Relaxed structures: ScAl2N3

Biaxial strain was applied to ScAl2N3 in the (0001) plane. Positive strain is tensile. Indices refer to the conventional cell of the ordered crystal (P3m1). On the cubic axes of the simpler crystal in which Sc and Al aren't told apart, (0001) is of the type {111}. The atoms and the rest of the lattice relaxed, so that the only stress is the imposed one.

ScAl2N3 (P3m1), -1% biaxial strain in the (0001) plane, relaxed in PBEsol (VASP):
{"group": "P3m1", "cell": {"a": 3.161, "c": 7.992}, "sites": [["Al", "1b", "1/3", "2/3", 0.3414], ["Al", "1c", "2/3", "1/3", 0.6553], ["N", "1a", 0, 0, 0.7324], ["N", "1b", "1/3", "2/3", 0.1048], ["N", "1c", "2/3", "1/3", 0.4174], ["Sc", "1a", 0, 0, 0.9988]]}

ScAl2N3 (P3m1), +1% biaxial strain in the (0001) plane, relaxed in PBEsol (VASP):
{"group": "P3m1", "cell": {"a": 3.225, "c": 7.914}, "sites": [["Al", "1b", "1/3", "2/3", 0.3418], ["Al", "1c", "2/3", "1/3", 0.6566], ["N", "1a", 0, 0, 0.7319], ["N", "1b", "1/3", "2/3", 0.1025], ["N", "1c", "2/3", "1/3", 0.4162], ["Sc", "1a", 0, 0, 0.001]]}

ScAl2N3 (P3m1), +2% biaxial strain in the (0001) plane, relaxed in PBEsol (VASP):
{"group": "P3m1", "cell": {"a": 3.257, "c": 7.874}, "sites": [["Al", "1b", "1/3", "2/3", 0.3419], ["Al", "1c", "2/3", "1/3", 0.6573], ["N", "1a", 0, 0, 0.7318], ["N", "1b", "1/3", "2/3", 0.1013], ["N", "1c", "2/3", "1/3", 0.4157], ["Sc", "1a", 0, 0, 0.0021]]}

ScAl2N3 (P3m1), +2% biaxial strain in the (0001) plane, other dimensions held, relaxed in PBEsol (VASP):
{"group": "P3m1", "cell": {"a": 3.257, "c": 7.953}, "sites": [["Al", "1b", "1/3", "2/3", 0.3415], ["Al", "1c", "2/3", "1/3", 0.6567], ["N", "1a", 0, 0, 0.7321], ["N", "1b", "1/3", "2/3", 0.1019], ["N", "1c", "2/3", "1/3", 0.4161], ["Sc", "1a", 0, 0, 0.0017]]}
